Relaxed structures: MgRh2Si

In MgRh2Si, a fraction x of the Si atoms was replaced by Al. Every composition used one cell of 16 atoms with 4 of these sites, and the atoms and the lattice relaxed.

MgRh2Si (Fm-3m), relaxed in r2SCAN:
{"group": "Fm-3m", "cell": {"a": 5.951}, "sites": [["Mg", "4a", 0, 0, 0], ["Rh", "8c", 0.25, 0.25, 0.25], ["Si", "4b", 0, 0, 0.5]]}

MgRh2Si (Fm-3m), relaxed in PBEsol:
{"group": "Fm-3m", "cell": {"a": 5.939}, "sites": [["Mg", "4a", 0, 0, 0], ["Rh", "8c", 0.25, 0.25, 0.25], ["Si", "4b", 0, 0, 0.5]]}

MgRh2Si (Fm-3m), relaxed in HSE06:
{"group": "Fm-3m", "cell": {"a": 5.934}, "sites": [["Mg", "4a", 0, 0, 0], ["Rh", "8c", 0.25, 0.25, 0.25], ["Si", "4b", 0, 0, 0.5]]}

Mg4Rh8AlSi3 (Pm-3m), relaxed in PBEsol:
{"group": "Pm-3m", "cell": {"a": 5.957}, "sites": [["Al", "1b", 0.5, 0.5, 0.5], ["Mg", "1a", 0, 0, 0], ["Mg", "3c", 0, 0.5, 0.5], ["Rh", "8g", 0.2469, 0.2469, 0.2469], ["Si", "3d", 0, 0, 0.5]]}

Mg4Rh8AlSi3 (Pm-3m), relaxed in HSE06:
{"group": "Pm-3m", "cell": {"a": 5.952}, "sites": [["Al", "1b", 0.5, 0.5, 0.5], ["Mg", "1a", 0, 0, 0], ["Mg", "3c", 0, 0.5, 0.5], ["Rh", "8g", 0.2469, 0.2469, 0.2469], ["Si", "3d", 0, 0, 0.5]]}

Mg2Rh4AlSi (P4/mmm), relaxed in PBEsol:
{"group": "P4/mmm", "cell": {"a": 4.224, "c": 5.99}, "sites": [["Al", "1b", 0, 0, 0.5], ["Mg", "1a", 0, 0, 0], ["Mg", "1d", 0.5, 0.5, 0.5], ["Rh", "4i", 0, 0.5, 0.2433], ["Si", "1c", 0.5, 0.5, 0]]}

Mg2Rh4AlSi (P4/mmm), relaxed in HSE06:
{"group": "P4/mmm", "cell": {"a": 4.221, "c": 5.985}, "sites": [["Al", "1b", 0, 0, 0.5], ["Mg", "1a", 0, 0, 0], ["Mg", "1d", 0.5, 0.5, 0.5], ["Rh", "4i", 0, 0.5, 0.2434], ["Si", "1c", 0.5, 0.5, 0]]}

Mg4Rh8Al3Si (Pm-3m), relaxed in PBEsol:
{"group": "Pm-3m", "cell": {"a": 6.002}, "sites": [["Al", "3c", 0, 0.5, 0.5], ["Mg", "1b", 0.5, 0.5, 0.5], ["Mg", "3d", 0, 0, 0.5], ["Rh", "8g", 0.2464, 0.2464, 0.2464], ["Si", "1a", 0, 0, 0]]}

Mg4Rh8Al3Si (Pm-3m), relaxed in HSE06:
{"group": "Pm-3m", "cell": {"a": 5.999}, "sites": [["Al", "3c", 0, 0.5, 0.5], ["Mg", "1b", 0.5, 0.5, 0.5], ["Mg", "3d", 0, 0, 0.5], ["Rh", "8g", 0.2464, 0.2464, 0.2464], ["Si", "1a", 0, 0, 0]]}

MgRh2Al (Fm-3m), relaxed in r2SCAN:
{"group": "Fm-3m", "cell": {"a": 6.043}, "sites": [["Al", "4b", 0, 0, 0.5], ["Mg", "4a", 0, 0, 0], ["Rh", "8c", 0.25, 0.25, 0.25]]}

MgRh2Al (Fm-3m), relaxed in HSE06:
{"group": "Fm-3m", "cell": {"a": 6.027}, "sites": [["Al", "4b", 0, 0, 0.5], ["Mg", "4a", 0, 0, 0], ["Rh", "8c", 0.25, 0.25, 0.25]]}
